Relaxed structures: GeO2

Biaxial strain was applied to GeO2 in the (001) plane. Positive strain is tensile. The atoms and the rest of the lattice relaxed, so that the only stress is the imposed one.

GeO2 (C2/c), -0.5% biaxial strain in the (001) plane, relaxed in PBEsol (VASP):
{"group": "C2/c", "cell": {"a": 9.137, "b": 4.94, "c": 9.051, "beta": 114.04}, "sites": [["Ge", "8f", 0.1885, 0.0954, 0.3139], ["O", "4d", 0.25, 0.25, 0.5], ["O", "4e", 0, 0.0585, 0.75], ["O", "8f", 0.1746, 0.3343, 0.1648]]}

GeO2 (C2/c), +0.5% biaxial strain in the (001) plane, relaxed in PBEsol (VASP):
{"group": "C2/c", "cell": {"a": 9.229, "b": 4.989, "c": 9.034, "beta": 113.97}, "sites": [["Ge", "8f", 0.1881, 0.0984, 0.3131], ["O", "4d", 0.25, 0.25, 0.5], ["O", "4e", 0, 0.0481, 0.75], ["O", "8f", 0.1788, 0.3353, 0.1655]]}

GeO2 (C2/c), +1% biaxial strain in the (001) plane, relaxed in PBEsol (VASP):
{"group": "C2/c", "cell": {"a": 9.275, "b": 5.014, "c": 9.015, "beta": 113.91}, "sites": [["Ge", "8f", 0.1879, 0.0991, 0.8127], ["O", "4c", 0.25, 0.25, 0], ["O", "4e", 0, 0.0432, 0.25], ["O", "8f", 0.1812, 0.3346, 0.6656]]}

GeO2 (C2/c), +1% biaxial strain in the (001) plane, other dimensions held, relaxed in PBEsol (VASP):
{"group": "C2/c", "cell": {"a": 9.275, "b": 5.014, "c": 9.065, "beta": 114.22}, "sites": [["Ge", "8f", 0.1881, 0.1014, 0.3127], ["O", "4d", 0.25, 0.25, 0.5], ["O", "4e", 0, 0.042, 0.75], ["O", "8f", 0.1803, 0.3384, 0.1667]]}
